Relaxed structures: K2CdSnS4

In K2CdSnS4, every Sn atom was replaced by Si or Ge. Each began in the structure of K2CdSnS4, and the atoms and the lattice relaxed within its symmetry.

K2CdSnS4 (C2), relaxed in WC (Quantum ESPRESSO):
{"group": "C2", "cell": {"a": 9.547, "b": 8.841, "c": 7.149, "beta": 131.82}, "sites": [["Cd", "2a", 0, 0.5427, 0], ["K", "2a", 0, 0.9937, 0], ["K", "2b", 0, 0.7699, 0.5], ["S", "4c", 0.178, 0.4571, 0.4411], ["S", "4c", 0.2254, 0.1847, 0.9032], ["Sn", "2b", 0, 0.3049, 0.5]]}

K2CdSiS4 (started in C2), relaxed in PBEsol (our DFT code) (doubtful: it relaxed to a cell whose proportions differ from the given one's by over 8%):
{"group": "I-4", "cell": {"a": 7.068, "c": 8.226}, "sites": [["Cd", "2a", 0, 0, 0], ["K", "2b", 0, 0, 0.5], ["K", "2d", 0, 0.5, 0.75], ["S", "8g", 0.1544, 0.2904, 0.1176], ["Si", "2c", 0, 0.5, 0.25]]}

K2CdSiS4 (C2), relaxed in HSE06 (our DFT code):
{"group": "C2", "cell": {"a": 10.005, "b": 8.544, "c": 7.079, "beta": 134.97}, "sites": [["Cd", "2a", 0, 0.4505, 0], ["K", "2a", 0, 0.95, 0], ["K", "2b", 0, 0.2004, 0.5], ["S", "4c", 0.1516, 0.5713, 0.8599], ["S", "4c", 0.2084, 0.8304, 0.5568], ["Si", "2b", 0, 0.7008, 0.5]]}

K2CdGeS4 (C2), relaxed in PBEsol (our DFT code):
{"group": "C2", "cell": {"a": 9.741, "b": 8.335, "c": 7.108, "beta": 133.06}, "sites": [["Cd", "2a", 0, 0.4585, 0], ["Ge", "2b", 0, 0.1953, 0.5], ["K", "2a", 0, 0.9915, 0], ["K", "2b", 0, 0.7077, 0.5], ["S", "4c", 0.1611, 0.3255, 0.8724], ["S", "4c", 0.2185, 0.0505, 0.5569]]}

K2CdGeS4 (C2), relaxed in WC (Quantum ESPRESSO):
{"group": "C2", "cell": {"a": 9.787, "b": 8.325, "c": 7.123, "beta": 133.21}, "sites": [["Cd", "2a", 0, 0.458, 0], ["Ge", "2b", 0, 0.1957, 0.5], ["K", "2a", 0, 0.9886, 0], ["K", "2b", 0, 0.7065, 0.5], ["S", "4c", 0.1602, 0.3267, 0.8714], ["S", "4c", 0.2177, 0.0515, 0.557]]}

K2CdGeS4 (C2), relaxed in r2SCAN+D3(BJ) (our DFT code):
{"group": "C2", "cell": {"a": 9.764, "b": 8.195, "c": 7.141, "beta": 132.97}, "sites": [["Cd", "2a", 0, 0.4631, 0], ["Ge", "2b", 0, 0.1949, 0.5], ["K", "2a", 0, 0.9967, 0], ["K", "2b", 0, 0.7019, 0.5], ["S", "4c", 0.161, 0.3266, 0.8694], ["S", "4c", 0.2159, 0.0477, 0.5545]]}

K2CdGeS4 (C2), relaxed in HSE06 (our DFT code):
{"group": "C2", "cell": {"a": 9.796, "b": 8.703, "c": 7.124, "beta": 133.41}, "sites": [["Cd", "2a", 0, 0.4543, 0], ["Ge", "2b", 0, 0.1955, 0.5], ["K", "2a", 0, 0.9816, 0], ["K", "2b", 0, 0.7149, 0.5], ["S", "4c", 0.1582, 0.3221, 0.8699], ["S", "4c", 0.2177, 0.0573, 0.5585]]}

K2CdGeS4 (C2), held on the lattice of K2CdSnS4, relaxed in r2SCAN (our DFT code):
{"group": "C2", "cell": {"a": 9.608, "b": 8.916, "c": 7.185, "beta": 131.82}, "sites": [["Cd", "2a", 0, 0.5431, 0], ["Ge", "2b", 0, 0.3079, 0.5], ["K", "2a", 0, 0.0016, 0], ["K", "2b", 0, 0.7739, 0.5], ["S", "4c", 0.1587, 0.448, 0.437], ["S", "4c", 0.2089, 0.1862, 0.863]]}

K2CdGeS4 (C2), held on the lattice of K2CdSnS4, relaxed in PBEsol (our DFT code):
{"group": "C2", "cell": {"a": 9.495, "b": 8.858, "c": 7.124, "beta": 131.67}, "sites": [["Cd", "2a", 0, 0.5442, 0], ["Ge", "2b", 0, 0.308, 0.5], ["K", "2a", 0, 0, 0], ["K", "2b", 0, 0.7708, 0.5], ["S", "4c", 0.1612, 0.449, 0.4366], ["S", "4c", 0.2105, 0.1869, 0.8674]]}

K2CdGeS4 (C2), held on the lattice of K2CdSnS4, relaxed in HSE06 (our DFT code):
{"group": "C2", "cell": {"a": 9.597, "b": 9.203, "c": 7.147, "beta": 131.95}, "sites": [["Cd", "2a", 0, 0.5469, 0], ["Ge", "2b", 0, 0.3082, 0.5], ["K", "2a", 0, 0.0079, 0], ["K", "2b", 0, 0.7652, 0.5], ["S", "4c", 0.1575, 0.444, 0.4349], ["S", "4c", 0.2108, 0.1893, 0.8635]]}
